Relaxed structures: Au10SnBi

A uniaxial stress strained Au10SnBi along [100]. Positive strain is tensile. Indices refer to the conventional cell of the ordered crystal (C2). The atoms and the rest of the lattice relaxed, so that the only stress is the imposed one.

Au10SnBi (C2), -1.6% uniaxial strain along [100], relaxed in PBE (VASP):
{"group": "C2", "cell": {"a": 10.018, "b": 5.248, "c": 9.305, "beta": 107.91}, "sites": [["Au", "4c", 0.0043, 0.9967, 0.3399], ["Au", "4c", 0.0142, 0.5018, 0.8282], ["Au", "4c", 0.2439, 0.3621, 0.0927], ["Au", "4c", 0.2479, 0.323, 0.4101], ["Au", "4c", 0.2489, 0.3207, 0.7369], ["Bi", "2a", 0, 0.9932, 0], ["Sn", "2b", 0, 0.4981, 0.5]]}

Au10SnBi (C2), -0.8% uniaxial strain along [100], relaxed in PBE (VASP):
{"group": "C2", "cell": {"a": 10.099, "b": 5.227, "c": 9.261, "beta": 107.93}, "sites": [["Au", "4c", 0.0049, 0.9967, 0.3401], ["Au", "4c", 0.0128, 0.5015, 0.8282], ["Au", "4c", 0.2448, 0.3605, 0.0915], ["Au", "4c", 0.2482, 0.3235, 0.4105], ["Au", "4c", 0.2482, 0.3215, 0.7382], ["Bi", "2a", 0, 0.9943, 0], ["Sn", "2b", 0, 0.4981, 0.5]]}

Au10SnBi (C2), +0.8% uniaxial strain along [100], relaxed in PBE (VASP):
{"group": "C2", "cell": {"a": 10.262, "b": 5.195, "c": 9.192, "beta": 108.12}, "sites": [["Au", "4c", 0.0059, 0.997, 0.3404], ["Au", "4c", 0.0109, 0.5011, 0.8283], ["Au", "4c", 0.2463, 0.3572, 0.0899], ["Au", "4c", 0.2471, 0.3228, 0.74], ["Au", "4c", 0.2484, 0.3243, 0.4112], ["Bi", "2a", 0, 0.9961, 0], ["Sn", "2b", 0, 0.499, 0.5]]}

Au10SnBi (C2), +1.6% uniaxial strain along [100], relaxed in PBE (VASP):
{"group": "C2", "cell": {"a": 10.344, "b": 5.18, "c": 9.165, "beta": 108.31}, "sites": [["Au", "4c", 0.0063, 0.9973, 0.3406], ["Au", "4c", 0.0101, 0.501, 0.8283], ["Au", "4c", 0.2465, 0.3234, 0.7408], ["Au", "4c", 0.2471, 0.3555, 0.0893], ["Au", "4c", 0.2484, 0.3247, 0.4114], ["Bi", "2a", 0, 0.9967, 0], ["Sn", "2b", 0, 0.4995, 0.5]]}

Au10SnBi (C2), +1.6% uniaxial strain along [100], other dimensions held, relaxed in PBE (VASP):
{"group": "C2", "cell": {"a": 10.344, "b": 5.211, "c": 9.236, "beta": 108.26}, "sites": [["Au", "4c", 0.0063, 0.9974, 0.3405], ["Au", "4c", 0.0116, 0.5013, 0.8281], ["Au", "4c", 0.2464, 0.358, 0.0901], ["Au", "4c", 0.2472, 0.3221, 0.7394], ["Au", "4c", 0.2485, 0.3236, 0.4108], ["Bi", "2a", 0, 0.9962, 0], ["Sn", "2b", 0, 0.499, 0.5]]}
